Relaxed structures: MoCl3

In MoCl3, every Cl atom was replaced by F, Br or I. Each began in the structure of MoCl3, and the atoms and the lattice relaxed within its symmetry.

MoCl3 (C2/m), spin-polarized, relaxed in r2SCAN+rVV10 (our DFT code):
{"group": "C2/m", "cell": {"a": 6.097, "b": 9.937, "c": 6.308, "beta": 108.38}, "sites": [["Cl", "4i", 0.2481, 0.5, 0.7335], ["Cl", "8j", 0.2424, 0.3308, 0.228], ["Mo", "4g", 0, 0.1483, 0]]}

MoCl3 (C2/m), spin-polarized, relaxed in BEEF-vdW (VASP):
{"group": "C2/m", "cell": {"a": 6.242, "b": 9.952, "c": 6.604, "beta": 107.77}, "sites": [["Cl", "4i", 0.2451, 0, 0.2638], ["Cl", "8j", 0.2413, 0.3285, 0.2146], ["Mo", "4g", 0, 0.1406, 0]]}

MoF3 (C2/m), relaxed in r2SCAN+rVV10 (our DFT code):
{"group": "C2/m", "cell": {"a": 4.565, "b": 7.903, "c": 5.311, "beta": 106.78}, "sites": [["F", "4i", 0.2326, 0.5, 0.7419], ["F", "8j", 0.248, 0.3397, 0.2597], ["Mo", "4g", 0, 0.1666, 0]]}

MoF3 (C2/m), relaxed in rVV10 (our DFT code):
{"group": "C2/m", "cell": {"a": 4.666, "b": 8.078, "c": 5.353, "beta": 107.11}, "sites": [["F", "4i", 0.2324, 0.5, 0.7418], ["F", "8j", 0.2485, 0.3396, 0.2599], ["Mo", "4g", 0, 0.1666, 0]]}

MoBr3 (C2/m), spin-polarized, relaxed in r2SCAN+rVV10 (our DFT code):
{"group": "C2/m", "cell": {"a": 6.404, "b": 11.082, "c": 6.625, "beta": 108.54}, "sites": [["Br", "4i", 0.239, 0, 0.2434], ["Br", "8j", 0.2493, 0.3299, 0.2411], ["Mo", "4g", 0, 0.1664, 0]]}

MoBr3 (C2/m), spin-polarized, relaxed in rVV10 (our DFT code):
{"group": "C2/m", "cell": {"a": 6.511, "b": 10.454, "c": 6.685, "beta": 107.35}, "sites": [["Br", "4i", 0.247, 0.5, 0.7194], ["Br", "8j", 0.2369, 0.3307, 0.2274], ["Mo", "4g", 0, 0.1374, 0]]}

MoI3 (C2/m), spin-polarized, relaxed in r2SCAN+rVV10 (our DFT code):
{"group": "C2/m", "cell": {"a": 6.971, "b": 12.068, "c": 7.15, "beta": 108.61}, "sites": [["I", "4i", 0.2335, 0, 0.2427], ["I", "8j", 0.2496, 0.1723, 0.7604], ["Mo", "4g", 0, 0.1664, 0]]}

MoI3 (C2/m), spin-polarized, relaxed in rVV10 (our DFT code):
{"group": "C2/m", "cell": {"a": 7.033, "b": 11.398, "c": 7.192, "beta": 107.39}, "sites": [["I", "4i", 0.2483, 0, 0.2788], ["I", "8j", 0.2368, 0.3297, 0.2271], ["Mo", "4g", 0, 0.138, 0]]}

MoI3 (C2/m), spin-polarized, relaxed in BEEF-vdW (VASP):
{"group": "C2/m", "cell": {"a": 7.176, "b": 12.416, "c": 7.577, "beta": 108.1}, "sites": [["I", "4i", 0.2208, 0, 0.229], ["I", "8j", 0.2496, 0.1765, 0.774], ["Mo", "4g", 0, 0.1664, 0]]}

MoBr3 (C2/m), held on the lattice of MoCl3, spin-polarized, relaxed in r2SCAN+rVV10 (our DFT code):
{"group": "C2/m", "cell": {"a": 6.096, "b": 9.944, "c": 6.305, "beta": 108.46}, "sites": [["Br", "4i", 0.2287, 0.5, 0.7167], ["Br", "8j", 0.2434, 0.3351, 0.2487], ["Mo", "4g", 0, 0.1451, 0]]}

MoBr3 (C2/m), held on the lattice of MoCl3, spin-polarized, relaxed in rVV10 (our DFT code):
{"group": "C2/m", "cell": {"a": 6.147, "b": 9.854, "c": 6.304, "beta": 107.8}, "sites": [["Br", "4i", 0.2247, 0.5, 0.7107], ["Br", "8j", 0.2415, 0.3352, 0.25], ["Mo", "4g", 0, 0.1391, 0]]}
